Relaxed structures: SnGe4S2Se3

In SnGe4S2Se3, every Sn atom was replaced by Mn or Pb. Each began in the structure of SnGe4S2Se3, and the atoms and the lattice relaxed within its symmetry.

SnGe4S2Se3 (R3m), relaxed in HSE06:
{"group": "R3m", "cell": {"a": 3.907, "c": 52.974}, "sites": [["Ge", "3a", 0, 0, 0.0053], ["Ge", "3a", 0, 0, 0.1996], ["Ge", "3a", 0, 0, 0.4051], ["Ge", "3a", 0, 0, 0.8046], ["S", "3a", 0, 0, 0.2993], ["S", "3a", 0, 0, 0.4939], ["Se", "3a", 0, 0, 0.0973], ["Se", "3a", 0, 0, 0.6976], ["Se", "3a", 0, 0, 0.892], ["Sn", "3a", 0, 0, 0.6054]]}

MnGe4S2Se3 (R3m), spin-polarized, not the ground state, relaxed in r2SCAN:
{"group": "R3m", "cell": {"a": 3.882, "c": 49.969}, "sites": [["Ge", "3a", 0, 0, 0.194], ["Ge", "3a", 0, 0, 0.5965], ["Ge", "3a", 0, 0, 0.797], ["Ge", "3a", 0, 0, 0.9995], ["Mn", "3a", 0, 0, 0.3948], ["S", "3a", 0, 0, 0.5024], ["S", "3a", 0, 0, 0.7082], ["Se", "3a", 0, 0, 0.1016], ["Se", "3a", 0, 0, 0.3045], ["Se", "3a", 0, 0, 0.9017]]}

MnGe4S2Se3 (R3m), spin-polarized, not the ground state, relaxed in HSE06:
{"group": "R3m", "cell": {"a": 3.889, "c": 49.379}, "sites": [["Ge", "3a", 0, 0, 0.1946], ["Ge", "3a", 0, 0, 0.597], ["Ge", "3a", 0, 0, 0.7977], ["Ge", "3a", 0, 0, 0.9998], ["Mn", "3a", 0, 0, 0.3949], ["S", "3a", 0, 0, 0.5021], ["S", "3a", 0, 0, 0.7069], ["Se", "3a", 0, 0, 0.1016], ["Se", "3a", 0, 0, 0.3041], ["Se", "3a", 0, 0, 0.9014]]}

PbGe4S2Se3 (R3m), relaxed in r2SCAN:
{"group": "R3m", "cell": {"a": 3.937, "c": 52.964}, "sites": [["Ge", "3a", 0, 0, 0.0061], ["Ge", "3a", 0, 0, 0.1984], ["Ge", "3a", 0, 0, 0.4051], ["Ge", "3a", 0, 0, 0.8041], ["Pb", "3a", 0, 0, 0.6058], ["S", "3a", 0, 0, 0.3014], ["S", "3a", 0, 0, 0.4932], ["Se", "3a", 0, 0, 0.0972], ["Se", "3a", 0, 0, 0.6982], ["Se", "3a", 0, 0, 0.8905]]}

PbGe4S2Se3 (R3m), relaxed in HSE06:
{"group": "R3m", "cell": {"a": 3.942, "c": 52.343}, "sites": [["Ge", "3a", 0, 0, 0.0057], ["Ge", "3a", 0, 0, 0.1981], ["Ge", "3a", 0, 0, 0.4048], ["Ge", "3a", 0, 0, 0.8039], ["Pb", "3a", 0, 0, 0.6055], ["S", "3a", 0, 0, 0.3017], ["S", "3a", 0, 0, 0.4936], ["Se", "3a", 0, 0, 0.0975], ["Se", "3a", 0, 0, 0.6985], ["Se", "3a", 0, 0, 0.8908]]}
